Crystal record: Sr4CdInAg8Ga6 (I-42m)

Sr4CdInAg8Ga6 was built from Sr2MgAg4Ga3 (P-4m2) by replacing Mg by In, then replacing 50% of the In by Cd in an ordered pattern.

The geometry is from r2SCAN (VASP, 450 eV cutoff) under symmetry constraints. Values from PBEsol (VASP) and the machine-learned potential PET-OMat-S follow a separate relaxation.

Computing times, on virtual CPUs of a shared Intel Xeon server
Method | k-points | One run
r2SCAN (VASP) | 5×5×5 | not given
r2SCAN (GPAW) | 5×5×5 | 51 min on 8 CPUs
PBEsol (VASP) | 5×5×5 | not given
OFR2 (VASP) | 5×5×5 | not given
PET-OMat-S | n/a | under 1 s on 1 CPU
One run is the wall time to compute the 20-atom cell from scratch, at fixed geometry with those k-points, plus any analysis of its bands, orbitals and charges, which differs between methods.

The density of states is a broadened average over interpolated bands, and can be 20% or more from the value at the Fermi level itself. The k-mesh alone can make changes of about 3% in the density of states, so its trend here is hardly resolved.

The crystal is tetragonal (I-42m). Its primitive cell in fractional coordinates:
a, b, c = 6.377, 6.377, 12.01 Å; α, β, γ = 105.4°, 105.4°, 90°
Cd 0 0 0
In 0.5 0.5 0
Ga 0 0.5 0
Ga 0.5 0 0
Ga 0.5617 0.0599 0.6216
Ga 0.0599 0.5617 0.6216
Ga 0.9401 0.9401 0.3784
Ga 0.4383 0.4383 0.3784
Sr 0.378 0.8801 0.2581
Sr 0.8801 0.378 0.2581
Sr 0.1199 0.1199 0.7419
Sr 0.622 0.622 0.7419
Ag 0.25 0.75 0.5
Ag 0.75 0.25 0.5
Ag 0.2507 0.2507 0.5014
Ag 0.7493 0.7493 0.4986
Ag 0.677 0.1776 0.8546
Ag 0.1776 0.677 0.8546
Ag 0.8224 0.8224 0.1454
Ag 0.323 0.323 0.1454

At 0 K, PET-OMat-S finds no imaginary vibration in a supercell of 80 atoms.

Property | Method and value
Formation energy (eV/atom) | r2SCAN gives −0.308, PBEsol gives −0.302, PET-OMat-S gives −0.294
Volume per atom (Å³) | r2SCAN gives 22.63, PBEsol gives 21.96, PET-OMat-S gives 23.33
Bulk modulus (GPa) | PET-OMat-S gives 48
Density of states within 0.4 eV of E_F (states/eV per atom) | r2SCAN gives 0.50, PBEsol gives 0.52

It has no band gap in r2SCAN.